Crystal record: Sc3GaB5Al3N12 (P31m)

This crystal was derived from ScGa2AlN4 (P3m1; itself made from AlN by substitution) by replacing 83.3% of the Ga by B in an ordered pattern.

Our DFT code relaxed the cell in r2SCAN, with our DFT code's soft PAW datasets, plane waves to 500 eV, Gaussian smearing of 0.02 eV. That geometry also served for the hybrid HSE06 (VASP). A copy was also relaxed with PBEsol (our DFT code).

Computing times, on virtual CPUs of a shared Intel Xeon (Granite Rapids) server
Method | k-points | One run
r2SCAN (our DFT code) | 4×4×2 | 60 s on 1 CPU
r2SCAN (VASP) | 4×4×2 | not given
PBEsol (our DFT code) | 4×4×2 | 40 s on 1 CPU
HSE06 (VASP) | 2×2×1 | not given
One run is the wall time to compute the 24-atom cell from scratch, at fixed geometry with those k-points, plus any analysis of its bands, orbitals and charges, which differs between methods.

A machine-learned potential finds that this structure, once disturbed, distorts and gains at least 177 meV per atom.

Method | Band gap (eV) | Formation energy (eV/atom) | Volume per atom (Å³) | Harmonic-mean electron mass (m_e)
r2SCAN | 2.56 | −0.967 | 9.45 | 1.268
HSE06 | 3.44 | n/a | n/a | n/a
PBEsol | 2.12 | −0.919 | 9.38 | 1.271

In r2SCAN the gap is nearly direct in this ordered cell; the valence edge is mainly N p; the conduction edge is mainly Sc d.

At 0 K, PBEsol finds it unstable, with imaginary vibration at the zone centre (down to 165i cm⁻¹).

data_Sc3GaB5Al3N12
_symmetry_space_group_name_H-M 'P31m'
_symmetry_Int_Tables_number 157
_cell_length_a 5.168
_cell_length_b 5.168
_cell_length_c 9.807
_cell_angle_alpha 90
_cell_angle_beta 90
_cell_angle_gamma 120
loop_
_atom_site_label
_atom_site_fract_x
_atom_site_fract_y
_atom_site_fract_z
N1 0 0 0.4349
N2 0.3333 0.6667 0.4265
N3 0 0.6692 0.2223
N4 0 0 0.93
N5 0.3333 0.6667 0.8986
N6 0 0.6201 0.6858
Al1 0 0.659 0.493
Sc1 0 0.6545 0.005
B1 0 0 0.2762
B2 0.3333 0.6667 0.2737
Ga1 0 0 0.7374
B3 0.3333 0.6667 0.7429